Relaxed structures: CuBiZrS4

Hydrostatic pressure was applied to CuBiZrS4. The atoms and the lattice relaxed at each pressure.

CuBiZrS4 (Imma), relaxed in r2SCAN+SOC:
{"group": "Imma", "cell": {"a": 7.533, "b": 7.597, "c": 10.933}, "sites": [["Bi", "4a", 0, 0, 0], ["Cu", "4e", 0, 0.25, 0.6222], ["S", "8h", 0, 0.0114, 0.2554], ["S", "8i", 0.2316, 0.25, 0.4841], ["Zr", "4c", 0.25, 0.25, 0.25]]}

CuBiZrS4 (Imma), at 0.5 GPa, relaxed in r2SCAN:
{"group": "Imma", "cell": {"a": 7.508, "b": 7.585, "c": 10.896}, "sites": [["Bi", "4a", 0, 0, 0], ["Cu", "4e", 0, 0.25, 0.6232], ["S", "8h", 0, 0.011, 0.2551], ["S", "8i", 0.2323, 0.25, 0.4847], ["Zr", "4c", 0.25, 0.25, 0.25]]}

CuBiZrS4 (Imma), at 0.5 GPa, relaxed in PBEsol:
{"group": "Imma", "cell": {"a": 7.402, "b": 7.497, "c": 10.809}, "sites": [["Bi", "4a", 0, 0, 0], ["Cu", "4e", 0, 0.25, 0.6255], ["S", "8h", 0, 0.0089, 0.2559], ["S", "8i", 0.2283, 0.25, 0.4846], ["Zr", "4c", 0.25, 0.25, 0.25]]}

CuBiZrS4 (Imma), at 0.5 GPa, relaxed in HSE06:
{"group": "Imma", "cell": {"a": 7.498, "b": 7.642, "c": 10.937}, "sites": [["Bi", "4a", 0, 0, 0], ["Cu", "4e", 0, 0.25, 0.6237], ["S", "8h", 0, 0.0148, 0.2534], ["S", "8i", 0.2357, 0.25, 0.4825], ["Zr", "4c", 0.25, 0.25, 0.25]]}

CuBiZrS4 (Imma), at 1 GPa, relaxed in r2SCAN:
{"group": "Imma", "cell": {"a": 7.491, "b": 7.565, "c": 10.878}, "sites": [["Bi", "4a", 0, 0, 0], ["Cu", "4e", 0, 0.25, 0.6237], ["S", "8h", 0, 0.0105, 0.2551], ["S", "8i", 0.2318, 0.25, 0.4848], ["Zr", "4c", 0.25, 0.25, 0.25]]}

CuBiZrS4 (Imma), at 1 GPa, relaxed in PBEsol:
{"group": "Imma", "cell": {"a": 7.385, "b": 7.479, "c": 10.793}, "sites": [["Bi", "4a", 0, 0, 0], ["Cu", "4e", 0, 0.25, 0.6258], ["S", "8h", 0, 0.0084, 0.2558], ["S", "8i", 0.2279, 0.25, 0.4846], ["Zr", "4c", 0.25, 0.25, 0.25]]}

CuBiZrS4 (Imma), at 1 GPa, relaxed in HSE06:
{"group": "Imma", "cell": {"a": 7.48, "b": 7.618, "c": 10.917}, "sites": [["Bi", "4a", 0, 0, 0], ["Cu", "4e", 0, 0.25, 0.6244], ["S", "8h", 0, 0.0141, 0.2534], ["S", "8i", 0.2351, 0.25, 0.4826], ["Zr", "4c", 0.25, 0.25, 0.25]]}

CuBiZrS4 (Imma), at 2 GPa, relaxed in r2SCAN:
{"group": "Imma", "cell": {"a": 7.458, "b": 7.527, "c": 10.842}, "sites": [["Bi", "4a", 0, 0, 0], ["Cu", "4e", 0, 0.25, 0.6246], ["S", "8h", 0, 0.0095, 0.2551], ["S", "8i", 0.231, 0.25, 0.485], ["Zr", "4c", 0.25, 0.25, 0.25]]}

CuBiZrS4 (Imma), at 2 GPa, relaxed in PBEsol:
{"group": "Imma", "cell": {"a": 7.351, "b": 7.445, "c": 10.763}, "sites": [["Bi", "4a", 0, 0, 0], ["Cu", "4e", 0, 0.25, 0.6265], ["S", "8h", 0, 0.0076, 0.2557], ["S", "8i", 0.2271, 0.25, 0.4847], ["Zr", "4c", 0.25, 0.25, 0.25]]}

CuBiZrS4 (Imma), at 2 GPa, relaxed in r2SCAN+SOC:
{"group": "Imma", "cell": {"a": 7.465, "b": 7.516, "c": 10.858}, "sites": [["Bi", "4a", 0, 0, 0], ["Cu", "4e", 0, 0.25, 0.6241], ["S", "8h", 0, 0.0094, 0.2553], ["S", "8i", 0.2298, 0.25, 0.4845], ["Zr", "4c", 0.25, 0.25, 0.25]]}

CuBiZrS4 (Imma), at 2 GPa, relaxed in HSE06:
{"group": "Imma", "cell": {"a": 7.445, "b": 7.574, "c": 10.879}, "sites": [["Bi", "4a", 0, 0, 0], ["Cu", "4e", 0, 0.25, 0.6254], ["S", "8h", 0, 0.0129, 0.2535], ["S", "8i", 0.2339, 0.25, 0.4828], ["Zr", "4c", 0.25, 0.25, 0.25]]}
